Computed properties of Cd2P3 (C2/m)

This crystal was modelled from Au2P3 (C2/m) by replacing Au by Cd.

GPAW relaxed the cell in PBEsol, with GPAW's PBE PAW data sets, plane waves to 550 eV, Gaussian smearing of 0.1 eV.

Computing times, on virtual CPUs of a shared server
Method | k-points | One run
PBEsol (GPAW) | 6×6×7 | 2.3 min on 8 CPUs
One run is the wall time to compute the 10-atom cell from scratch, at fixed geometry with those k-points, plus any analysis of its bands, orbitals and charges, which differs between methods.

The cell's proportions changed by 31% as it relaxed. A machine-learned potential finds that this structure, once disturbed, distorts and gains at least 9 meV per atom. The density of states is a broadened average over interpolated bands, and can be 20% or more from the value at the Fermi level itself. The formation energy's elemental references include orthorhombic P.

data_Cd2P3
_symmetry_space_group_name_H-M 'C2/m'
_symmetry_Int_Tables_number 12
_cell_length_a 6.331
_cell_length_b 15.125
_cell_length_c 5.147
_cell_angle_alpha 90
_cell_angle_beta 123.18
_cell_angle_gamma 90
loop_
_atom_site_label
_atom_site_fract_x
_atom_site_fract_y
_atom_site_fract_z
P1 0.3168 0 0.4831
P2 0.1889 0.3928 0.2123
Cd1 0 0.117 0
Cd2 0.25 0.25 0.5

In PBEsol it is unstable against its elements.

Method | Formation energy (eV/atom) | Volume per atom (Å³) | Density of states within 0.4 eV of E_F (states/eV per atom)
PBEsol | 0.117 | 20.62 | 0.30

It has no band gap in PBEsol. The machine-learned potential SevenNet-l3i5 has no result, as it relaxes the crystal to another structure.